Computed properties of TiMoCN (P4mm)

TiMoCN was modelled from TiNbCN (P4mm; itself made from TiN by substitution) by replacing Nb by Mo.

How was it computed?
Our DFT code relaxed the cell in r2SCAN, with our DFT code's soft PAW datasets, plane waves to 500 eV, Gaussian smearing of 0.1 eV. A copy was also relaxed with the hybrid HSE06 (our DFT code) and PBEsol (our DFT code).

Computing times, on virtual CPUs of a shared AMD EPYC server
Method | k-points | One run
r2SCAN (our DFT code) | 12×12×4 | 71 s on 1 CPU
r2SCAN (VASP) | 12×12×4 | not given
PBEsol (our DFT code) | 12×12×4 | 49 s on 1 CPU
revTPSS (VASP) | 12×12×4 | not given
HSE06 (our DFT code) | 10×10×3 | 2 min on 2 CPUs
HSEsol+SOC (our DFT code) | 10×10×3 | 2.9 min on 12 CPUs
One run is the wall time to compute the 8-atom cell from scratch, at fixed geometry with those k-points, plus any analysis of its bands, orbitals and charges, which differs between methods.

A machine-learned potential finds that this structure, once disturbed, distorts and gains at least 17 meV per atom. The formation energy's elemental references include diamond-cubic C. HSE06 tends to make a metal's bands too wide and its moments too large, so a GGA is often nearer to measurement. The density of states is a broadened average over interpolated bands, and can be 20% or more from the value at the Fermi level itself.

Where are the atoms?
{"space_group": "P4mm (No. 99)", "abc_angstrom": [3.043, 3.043, 8.644], "angles": [90, 90, 90], "sites": [["C", "1a", 0, 0, 0.7494], ["C", "1b", 0.5, 0.5, 0.9995], ["N", "1a", 0, 0, 0.2511], ["N", "1b", 0.5, 0.5, 0.4978], ["Ti", "1a", 0, 0, 0.0021], ["Ti", "1a", 0, 0, 0.5011], ["Mo", "1b", 0.5, 0.5, 0.2394], ["Mo", "1b", 0.5, 0.5, 0.7596]]}

What is known of its stability?
At 0 K, PBEsol finds no imaginary vibration at the zone centre, though the machine-learned potential MACE-MPA-0 finds it unstable, with imaginary vibration in a supercell of 32 atoms (down to 63i cm⁻¹).

What does the calculation predict?
Property | r2SCAN | HSE06 | PBEsol
Formation energy (eV/atom) | −0.807 | −0.710 | −0.807
Volume per atom (Å³) | 10.01 | 9.79 | 9.79
Bulk modulus (GPa) | n/a | n/a | 318
Density of states at E_F (states/eV per atom) | 0.54 | 0.41 | 0.53

It has no band gap in r2SCAN, and the states at the Fermi level are mainly Mo d and Ti d. It has none in HSE06 or HSEsol+SOC either.